Relaxed structures: CaCuO2

In CaCuO2, one Cu atom in 8 was replaced by Sc or Rh. All runs used one cell of 32 atoms, in which the atoms and the lattice relaxed.

CaCuO2 (P4/mmm), relaxed in r2SCAN+D3(BJ):
{"group": "P4/mmm", "cell": {"a": 3.821, "c": 3.137}, "sites": [["Ca", "1a", 0, 0, 0], ["Cu", "1d", 0.5, 0.5, 0.5], ["O", "2e", 0, 0.5, 0.5]]}

Sc substituting for Cu in CaCuO2 (P4/mmm), 1 in 8, relaxed in r2SCAN:
{"group": "I4/mmm", "cell": {"a": 7.768, "c": 12.586}, "sites": [["Ca", "16m", 0.2405, 0.2405, 0.127], ["Cu", "2a", 0, 0, 0], ["Cu", "4c", 0, 0.5, 0], ["Cu", "4d", 0, 0.5, 0.25], ["Cu", "4e", 0, 0, 0.2577], ["O", "8i", 0, 0.2459, 0], ["O", "8j", 0, 0.2562, 0.5], ["O", "16n", 0, 0.2497, 0.2533], ["Sc", "2b", 0, 0, 0.5]]}

Sc substituting for Cu in CaCuO2 (P4/mmm), 1 in 8, relaxed in PBEsol:
{"group": "I4/mmm", "cell": {"a": 7.733, "c": 12.522}, "sites": [["Ca", "16m", 0.2403, 0.2403, 0.127], ["Cu", "2a", 0, 0, 0], ["Cu", "4c", 0, 0.5, 0], ["Cu", "4d", 0, 0.5, 0.25], ["Cu", "4e", 0, 0, 0.2582], ["O", "8i", 0, 0.2462, 0], ["O", "8j", 0, 0.2564, 0.5], ["O", "16n", 0, 0.2497, 0.2534], ["Sc", "2b", 0, 0, 0.5]]}

Sc substituting for Cu in CaCuO2 (P4/mmm), 1 in 8, relaxed in r2SCAN+D3(BJ):
{"group": "I4/mmm", "cell": {"a": 7.742, "c": 12.48}, "sites": [["Ca", "16m", 0.2407, 0.2407, 0.127], ["Cu", "2a", 0, 0, 0], ["Cu", "4c", 0, 0.5, 0], ["Cu", "4d", 0, 0.5, 0.25], ["Cu", "4e", 0, 0, 0.2577], ["O", "8i", 0, 0.2462, 0], ["O", "8j", 0, 0.2562, 0.5], ["O", "16n", 0, 0.2497, 0.2535], ["Sc", "2b", 0, 0, 0.5]]}

Rh substituting for Cu in CaCuO2 (P4/mmm), 1 in 8, spin-polarized, relaxed in r2SCAN:
{"group": "I4/mmm", "cell": {"a": 7.704, "c": 12.681}, "sites": [["Ca", "16m", 0.248, 0.248, 0.1267], ["Cu", "2a", 0, 0, 0], ["Cu", "4c", 0, 0.5, 0], ["Cu", "4d", 0, 0.5, 0.25], ["Cu", "4e", 0, 0, 0.2549], ["O", "8i", 0, 0.2482, 0], ["O", "8j", 0, 0.2561, 0.5], ["O", "16n", 0, 0.2507, 0.2499], ["Rh", "2b", 0, 0, 0.5]]}

Rh substituting for Cu in CaCuO2 (P4/mmm), 1 in 8, spin-polarized, relaxed in PBEsol:
{"group": "I4/mmm", "cell": {"a": 7.673, "c": 12.605}, "sites": [["Ca", "16m", 0.2462, 0.2462, 0.127], ["Cu", "2a", 0, 0, 0], ["Cu", "4c", 0, 0.5, 0], ["Cu", "4d", 0, 0.5, 0.25], ["Cu", "4e", 0, 0, 0.2572], ["O", "8i", 0, 0.2469, 0], ["O", "8j", 0, 0.2549, 0.5], ["O", "16n", 0, 0.2508, 0.2505], ["Rh", "2b", 0, 0, 0.5]]}

Rh substituting for Cu in CaCuO2 (P4/mmm), 1 in 8, spin-polarized, relaxed in r2SCAN+D3(BJ):
{"group": "I4/mmm", "cell": {"a": 7.68, "c": 12.573}, "sites": [["Ca", "16m", 0.248, 0.248, 0.1266], ["Cu", "2a", 0, 0, 0], ["Cu", "4c", 0, 0.5, 0], ["Cu", "4d", 0, 0.5, 0.25], ["Cu", "4e", 0, 0, 0.2551], ["O", "8i", 0, 0.2483, 0], ["O", "8j", 0, 0.2562, 0.5], ["O", "16n", 0, 0.2506, 0.2499], ["Rh", "2b", 0, 0, 0.5]]}
